Relaxed structures: LaAuInGa2

Superlattices of LaAuInGa2 and LaAuAlGa2 were built with (001) interfaces. Each has n planes of In and then n of Al, and n was varied. Indices refer to the conventional cell of the ordered crystal (Imm2). On the tetragonal axes of the simpler crystal in which Ga and Au aren't told apart, (001) is of the type {001}. Each stands free: its atoms and lattice relaxed, so the two kinds of layer share one in-plane lattice. The two pure crystals are given unstrained, in the same structure.

LaAuInGa2 (Imm2), relaxed in HSE06:
{"group": "Imm2", "cell": {"a": 4.383, "b": 4.484, "c": 11.298}, "sites": [["Au", "2a", 0, 0, 0.6289], ["Ga", "2a", 0, 0, 0.4089], ["Ga", "2b", 0, 0.5, 0.2613], ["In", "2b", 0, 0.5, 0.7614], ["La", "2a", 0, 0, 0.9981]]}

LaAuInGa2 (Imm2), relaxed in HISS:
{"group": "Imm2", "cell": {"a": 4.361, "b": 4.446, "c": 11.327}, "sites": [["Au", "2a", 0, 0, 0.6279], ["Ga", "2a", 0, 0, 0.4086], ["Ga", "2b", 0, 0.5, 0.2615], ["In", "2b", 0, 0.5, 0.7619], ["La", "2a", 0, 0, 0.9986]]}

La2Au2AlInGa4 (Pmm2), 1 + 1 superlattice, relaxed in PBEsol:
{"group": "Pmm2", "cell": {"a": 4.344, "b": 4.372, "c": 10.973}, "sites": [["Al", "1c", 0.5, 0, 0.2571], ["Au", "1a", 0, 0, 0.6235], ["Au", "1d", 0.5, 0.5, 0.1406], ["Ga", "1a", 0, 0, 0.3977], ["Ga", "1b", 0, 0.5, 0.2629], ["Ga", "1c", 0.5, 0, 0.7605], ["Ga", "1d", 0.5, 0.5, 0.9138], ["In", "1b", 0, 0.5, 0.7641], ["La", "1a", 0, 0, 0.0051], ["La", "1d", 0.5, 0.5, 0.4918]]}

La2Au2AlInGa4 (Pmm2), 1 + 1 superlattice, relaxed in HSE06:
{"group": "Pmm2", "cell": {"a": 4.38, "b": 4.399, "c": 11.108}, "sites": [["Al", "1c", 0.5, 0, 0.2567], ["Au", "1a", 0, 0, 0.624], ["Au", "1d", 0.5, 0.5, 0.1412], ["Ga", "1a", 0, 0, 0.3989], ["Ga", "1b", 0, 0.5, 0.262], ["Ga", "1c", 0.5, 0, 0.7602], ["Ga", "1d", 0.5, 0.5, 0.915], ["In", "1b", 0, 0.5, 0.7639], ["La", "1a", 0, 0, 0.0046], ["La", "1d", 0.5, 0.5, 0.4906]]}

La2Au2AlInGa4 (Pmm2), 1 + 1 superlattice, relaxed in HISS:
{"group": "Pmm2", "cell": {"a": 4.366, "b": 4.378, "c": 11.091}, "sites": [["Al", "1c", 0.5, 0, 0.257], ["Au", "1a", 0, 0, 0.6242], ["Au", "1d", 0.5, 0.5, 0.1407], ["Ga", "1a", 0, 0, 0.399], ["Ga", "1b", 0, 0.5, 0.262], ["Ga", "1c", 0.5, 0, 0.7606], ["Ga", "1d", 0.5, 0.5, 0.9143], ["In", "1b", 0, 0.5, 0.7642], ["La", "1a", 0, 0, 0.0046], ["La", "1d", 0.5, 0.5, 0.4907]]}

La2Au2AlInGa4 (Pmm2), 2 + 2 superlattice, relaxed in r2SCAN:
{"group": "Pmm2", "cell": {"a": 4.376, "b": 4.387, "c": 22.214}, "sites": [["Al", "1b", 0, 0.5, 0.3751], ["Al", "1c", 0.5, 0, 0.1318], ["Au", "1a", 0, 0, 0.3169], ["Au", "1a", 0, 0, 0.8147], ["Au", "1d", 0.5, 0.5, 0.0735], ["Au", "1d", 0.5, 0.5, 0.558], ["Ga", "1a", 0, 0, 0.203], ["Ga", "1a", 0, 0, 0.7026], ["Ga", "1b", 0, 0.5, 0.1344], ["Ga", "1b", 0, 0.5, 0.6272], ["Ga", "1c", 0.5, 0, 0.3777], ["Ga", "1c", 0.5, 0, 0.8838], ["Ga", "1d", 0.5, 0.5, 0.4454], ["Ga", "1d", 0.5, 0.5, 0.9601], ["In", "1b", 0, 0.5, 0.8855], ["In", "1c", 0.5, 0, 0.6288], ["La", "1a", 0, 0, 0.0067], ["La", "1a", 0, 0, 0.4925], ["La", "1d", 0.5, 0.5, 0.2482], ["La", "1d", 0.5, 0.5, 0.7513]]}

La2Au2AlInGa4 (Pmm2), 2 + 2 superlattice, relaxed in PBEsol:
{"group": "Pmm2", "cell": {"a": 4.337, "b": 4.359, "c": 22.036}, "sites": [["Al", "1b", 0, 0.5, 0.3752], ["Al", "1c", 0.5, 0, 0.1318], ["Au", "1a", 0, 0, 0.3166], ["Au", "1a", 0, 0, 0.8148], ["Au", "1d", 0.5, 0.5, 0.0732], ["Au", "1d", 0.5, 0.5, 0.5581], ["Ga", "1a", 0, 0, 0.203], ["Ga", "1a", 0, 0, 0.7028], ["Ga", "1b", 0, 0.5, 0.1345], ["Ga", "1b", 0, 0.5, 0.6273], ["Ga", "1c", 0.5, 0, 0.378], ["Ga", "1c", 0.5, 0, 0.8838], ["Ga", "1d", 0.5, 0.5, 0.4456], ["Ga", "1d", 0.5, 0.5, 0.9602], ["In", "1b", 0, 0.5, 0.8855], ["In", "1c", 0.5, 0, 0.6289], ["La", "1a", 0, 0, 0.0062], ["La", "1a", 0, 0, 0.4926], ["La", "1d", 0.5, 0.5, 0.2482], ["La", "1d", 0.5, 0.5, 0.7508]]}

La2Au2AlInGa4 (Pmm2), 2 + 2 superlattice, relaxed in HSE06:
{"group": "Pmm2", "cell": {"a": 4.374, "b": 4.388, "c": 22.296}, "sites": [["Al", "1b", 0, 0.5, 0.3748], ["Al", "1c", 0.5, 0, 0.1316], ["Au", "1a", 0, 0, 0.3168], ["Au", "1a", 0, 0, 0.815], ["Au", "1d", 0.5, 0.5, 0.0735], ["Au", "1d", 0.5, 0.5, 0.5582], ["Ga", "1a", 0, 0, 0.2035], ["Ga", "1a", 0, 0, 0.7033], ["Ga", "1b", 0, 0.5, 0.1341], ["Ga", "1b", 0, 0.5, 0.6272], ["Ga", "1c", 0.5, 0, 0.3774], ["Ga", "1c", 0.5, 0, 0.8838], ["Ga", "1d", 0.5, 0.5, 0.4459], ["Ga", "1d", 0.5, 0.5, 0.9606], ["In", "1b", 0, 0.5, 0.8854], ["In", "1c", 0.5, 0, 0.6288], ["La", "1a", 0, 0, 0.0066], ["La", "1a", 0, 0, 0.4919], ["La", "1d", 0.5, 0.5, 0.2479], ["La", "1d", 0.5, 0.5, 0.7508]]}

La2Au2AlInGa4 (Pmm2), 2 + 2 superlattice, relaxed in HISS:
{"group": "Pmm2", "cell": {"a": 4.358, "b": 4.37, "c": 22.258}, "sites": [["Al", "1b", 0, 0.5, 0.375], ["Al", "1c", 0.5, 0, 0.1316], ["Au", "1a", 0, 0, 0.3167], ["Au", "1a", 0, 0, 0.815], ["Au", "1d", 0.5, 0.5, 0.0731], ["Au", "1d", 0.5, 0.5, 0.5584], ["Ga", "1a", 0, 0, 0.2033], ["Ga", "1a", 0, 0, 0.7032], ["Ga", "1b", 0, 0.5, 0.134], ["Ga", "1b", 0, 0.5, 0.6275], ["Ga", "1c", 0.5, 0, 0.3775], ["Ga", "1c", 0.5, 0, 0.8839], ["Ga", "1d", 0.5, 0.5, 0.4461], ["Ga", "1d", 0.5, 0.5, 0.9602], ["In", "1b", 0, 0.5, 0.8854], ["In", "1c", 0.5, 0, 0.629], ["La", "1a", 0, 0, 0.0066], ["La", "1a", 0, 0, 0.492], ["La", "1d", 0.5, 0.5, 0.2479], ["La", "1d", 0.5, 0.5, 0.7509]]}

LaAuAlGa2 (Imm2), relaxed in PBEsol:
{"group": "Imm2", "cell": {"a": 4.295, "b": 4.328, "c": 10.803}, "sites": [["Al", "2b", 0, 0.5, 0.7411], ["Au", "2a", 0, 0, 0.3637], ["Ga", "2a", 0, 0, 0.5959], ["Ga", "2b", 0, 0.5, 0.2375], ["La", "2a", 0, 0, 0.0032]]}

LaAuAlGa2 (Imm2), relaxed in HSE06:
{"group": "Imm2", "cell": {"a": 4.327, "b": 4.36, "c": 10.919}, "sites": [["Al", "2b", 0, 0.5, 0.7416], ["Au", "2a", 0, 0, 0.363], ["Ga", "2a", 0, 0, 0.5949], ["Ga", "2b", 0, 0.5, 0.238], ["La", "2a", 0, 0, 0.004]]}

LaAuAlGa2 (Imm2), relaxed in HISS:
{"group": "Imm2", "cell": {"a": 4.31, "b": 4.343, "c": 10.911}, "sites": [["Al", "2b", 0, 0.5, 0.7414], ["Au", "2a", 0, 0, 0.3632], ["Ga", "2a", 0, 0, 0.595], ["Ga", "2b", 0, 0.5, 0.2377], ["La", "2a", 0, 0, 0.0041]]}
